Relaxed structures: CaZn3Ge2

Films of CaZn3Ge2 with (100) faces were cut to different thicknesses. Each has the bulk's composition, and bare surfaces. Indices refer to the conventional cell of the ordered crystal (C2/m). The in-plane lattice was held at the bulk's, and all atoms relaxed.

CaZn3Ge2 (C2/m), relaxed in r2SCAN+rVV10:
{"group": "C2/m", "cell": {"a": 15.957, "b": 4.052, "c": 7.54, "beta": 115.23}, "sites": [["Ca", "4i", 0.143, 0, 0.0557], ["Ge", "4i", 0.0147, 0.5, 0.1775], ["Ge", "4i", 0.2062, 0, 0.7103], ["Zn", "4i", 0.0476, 0, 0.3987], ["Zn", "4i", 0.097, 0.5, 0.6742], ["Zn", "4i", 0.1836, 0.5, 0.4472]]}

The (100) surface of CaZn3Ge2 (C2/m), 7.2 Å film, relaxed in r2SCAN:
12
Lattice="4.0715 0 0 0 7.5733 0 0 0 18.9456" pbc="T T F"
Ge 2.036 7.259 7.023
Zn 0 1.078 7.2
Zn 0 5.867 7.194
Ca 2.036 3.475 7.417
Zn 2.036 0.875 9.47
Ge 0 2.255 9.474
Ge 0 4.688 9.471
Zn 2.036 6.067 9.476
Ca 2.036 3.468 11.529
Zn 0 5.864 11.746
Zn 0 1.076 11.752
Ge 2.036 7.257 11.923

The (100) surface of CaZn3Ge2 (C2/m), 7.2 Å film, relaxed in PBEsol:
12
Lattice="4.0498 0 0 0 7.5307 0 0 0 18.9456" pbc="T T F"
Ge 2.025 7.217 7.024
Zn 0 1.086 7.207
Zn 0 5.819 7.209
Ca 2.025 3.452 7.439
Zn 2.025 0.867 9.473
Ge 0 2.24 9.472
Ge 0 4.664 9.473
Zn 2.025 6.037 9.472
Ca 2.025 3.452 11.507
Zn 0 1.085 11.736
Zn 0 5.818 11.739
Ge 2.025 7.217 11.922

The (100) surface of CaZn3Ge2 (C2/m), 7.2 Å film, relaxed in r2SCAN+rVV10:
12
Lattice="4.0515 0 0 0 7.5411 0 0 0 18.9456" pbc="T T F"
Ge 2.026 7.226 7.027
Zn 0 1.075 7.209
Zn 0 5.836 7.207
Ca 2.026 3.456 7.411
Zn 2.026 0.871 9.473
Ge 0 2.248 9.472
Ge 0 4.666 9.473
Zn 2.026 6.043 9.473
Ca 2.026 3.457 11.535
Zn 0 1.077 11.738
Zn 0 5.838 11.736
Ge 2.026 7.228 11.918

The (100) surface of CaZn3Ge2 (C2/m), 14.4 Å film, relaxed in r2SCAN:
24
Lattice="4.0715 0 0 0 7.5733 0 0 0 26.1224" pbc="T T F"
Ge 2.036 7.402 6.409
Zn 0 5.753 6.729
Ca 2.036 3.133 7.456
Zn 0 0.495 7.982
Zn 2.036 6.212 8.696
Ge 0 4.769 9.219
Ge 0 2.315 9.714
Zn 2.036 0.851 10.042
Zn 0 6.607 10.876
Ca 2.036 4.051 11.56
Zn 0 1.38 12.109
Ge 2.036 7.132 12.356
Ge 0 3.283 13.766
Zn 2.036 1.461 14.014
Ca 0 6.363 14.562
Zn 2.036 3.807 15.247
Zn 0 1.99 16.08
Ge 2.036 0.526 16.408
Ge 2.036 5.645 16.904
Zn 0 4.202 17.427
Zn 2.036 2.346 18.14
Ca 0 7.281 18.667
Zn 2.036 4.661 19.393
Ge 0 3.012 19.714

The (100) surface of CaZn3Ge2 (C2/m), 14.4 Å film, relaxed in PBEsol:
24
Lattice="4.0498 0 0 0 7.5307 0 0 0 26.1224" pbc="T T F"
Ge 2.025 7.341 6.436
Zn 0 5.675 6.752
Ca 2.025 3.042 7.516
Zn 0 0.442 8.045
Zn 2.025 6.132 8.714
Ge 0 4.697 9.222
Ge 0 2.267 9.772
Zn 2.025 0.797 10.06
Zn 0 6.554 10.86
Ca 2.025 4 11.561
Zn 0 1.341 12.153
Ge 2.025 7.048 12.369
Ge 0 3.308 13.753
Zn 2.025 1.484 13.969
Ca 0 6.356 14.561
Zn 2.025 3.801 15.262
Zn 0 2.028 16.062
Ge 2.025 0.558 16.351
Ge 2.025 5.658 16.901
Zn 0 4.223 17.409
Zn 2.025 2.382 18.078
Ca 0 7.313 18.606
Zn 2.025 4.681 19.37
Ge 0 3.015 19.687

The (100) surface of CaZn3Ge2 (C2/m), 14.4 Å film, relaxed in r2SCAN+rVV10:
24
Lattice="4.0515 0 0 0 7.5411 0 0 0 26.1224" pbc="T T F"
Ge 2.026 7.383 6.433
Zn 0 5.727 6.749
Ca 2.026 3.11 7.46
Zn 0 0.48 8.028
Zn 2.026 6.187 8.715
Ge 0 4.746 9.227
Ge 0 2.31 9.734
Zn 2.026 0.848 10.061
Zn 0 6.584 10.874
Ca 2.026 4.036 11.568
Zn 0 1.37 12.117
Ge 2.026 7.093 12.363
Ge 0 3.277 13.76
Zn 2.026 1.459 14.005
Ca 0 6.334 14.555
Zn 2.026 3.786 15.249
Zn 0 1.981 16.062
Ge 2.026 0.519 16.389
Ge 2.026 5.624 16.896
Zn 0 4.183 17.407
Zn 2.026 2.349 18.095
Ca 0 7.26 18.662
Zn 2.026 4.643 19.374
Ge 0 2.987 19.69

The (100) surface of CaZn3Ge2 (C2/m), 21.5 Å film, relaxed in r2SCAN:
36
Lattice="4.0715 0 0 0 7.5733 0 0 0 33.2993" pbc="T T F"
Ge 2.036 7.439 6.347
Zn 0 5.836 6.708
Ca 2.036 3.153 7.465
Zn 0 0.516 7.988
Zn 2.036 6.256 8.636
Ge 0 4.814 9.196
Ge 0 2.342 9.689
Zn 2.036 0.88 10.044
Zn 0 6.677 10.83
Ca 2.036 4.101 11.496
Zn 0 1.412 12.096
Ge 2.036 7.152 12.362
Ge 0 3.341 13.703
Zn 2.036 1.511 13.986
Ca 0 6.391 14.555
Zn 2.036 3.812 15.265
Zn 0 2.044 15.979
Ge 2.036 0.605 16.429
Ge 2.036 5.708 16.87
Zn 0 4.268 17.32
Zn 2.036 2.5 18.034
Ca 0 7.494 18.744
Zn 2.036 4.801 19.313
Ge 0 2.971 19.596
Ge 2.036 6.734 20.937
Zn 0 4.9 21.204
Ca 2.036 2.211 21.803
Zn 0 7.209 22.47
Zn 2.036 5.432 23.255
Ge 0 3.97 23.61
Ge 0 1.498 24.103
Zn 2.036 0.056 24.664
Zn 0 5.796 25.311
Ca 2.036 3.159 25.835
Zn 0 0.476 26.592
Ge 2.036 6.446 26.952

The (100) surface of CaZn3Ge2 (C2/m), 21.5 Å film, relaxed in PBEsol:
36
Lattice="4.0498 0 0 0 7.5307 0 0 0 33.2993" pbc="T T F"
Ge 2.025 7.348 6.426
Zn 0 5.718 6.78
Ca 2.025 3.056 7.555
Zn 0 0.453 8.07
Zn 2.025 6.161 8.713
Ge 0 4.72 9.247
Ge 0 2.272 9.781
Zn 2.025 0.808 10.109
Zn 0 6.582 10.883
Ca 2.025 4.022 11.537
Zn 0 1.35 12.175
Ge 2.025 7.037 12.419
Ge 0 3.337 13.717
Zn 2.025 1.494 13.985
Ca 0 6.35 14.589
Zn 2.025 3.802 15.262
Zn 0 2.034 15.984
Ge 2.025 0.599 16.413
Ge 2.025 5.678 16.886
Zn 0 4.243 17.316
Zn 2.025 2.475 18.037
Ca 0 7.458 18.711
Zn 2.025 4.782 19.314
Ge 0 2.94 19.582
Ge 2.025 6.77 20.88
Zn 0 4.927 21.124
Ca 2.025 2.255 21.762
Zn 0 7.226 22.416
Zn 2.025 5.468 23.19
Ge 0 4.005 23.519
Ge 0 1.556 24.052
Zn 2.025 0.116 24.586
Zn 0 5.824 25.23
Ca 2.025 3.221 25.745
Zn 0 0.559 26.52
Ge 2.025 6.459 26.873

The (100) surface of CaZn3Ge2 (C2/m), 21.5 Å film, relaxed in r2SCAN+rVV10:
36
Lattice="4.0515 0 0 0 7.5411 0 0 0 33.2993" pbc="T T F"
Ge 2.026 7.413 6.399
Zn 0 5.793 6.747
Ca 2.026 3.128 7.483
Zn 0 0.493 8.053
Zn 2.026 6.226 8.68
Ge 0 4.787 9.226
Ge 0 2.333 9.726
Zn 2.026 0.874 10.08
Zn 0 6.645 10.854
Ca 2.026 4.08 11.521
Zn 0 1.401 12.123
Ge 2.026 7.111 12.387
Ge 0 3.336 13.714
Zn 2.026 1.508 13.993
Ca 0 6.366 14.566
Zn 2.026 3.797 15.276
Zn 0 2.036 15.979
Ge 2.026 0.6 16.425
Ge 2.026 5.686 16.874
Zn 0 4.249 17.32
Zn 2.026 2.488 18.023
Ca 0 7.46 18.733
Zn 2.026 4.777 19.307
Ge 0 2.949 19.585
Ge 2.026 6.716 20.912
Zn 0 4.884 21.177
Ca 2.026 2.205 21.778
Zn 0 7.181 22.446
Zn 2.026 5.412 23.219
Ge 0 3.952 23.573
Ge 0 1.499 24.074
Zn 2.026 0.06 24.619
Zn 0 5.793 25.247
Ca 2.026 3.157 25.816
Zn 0 0.492 26.553
Ge 2.026 6.413 26.901
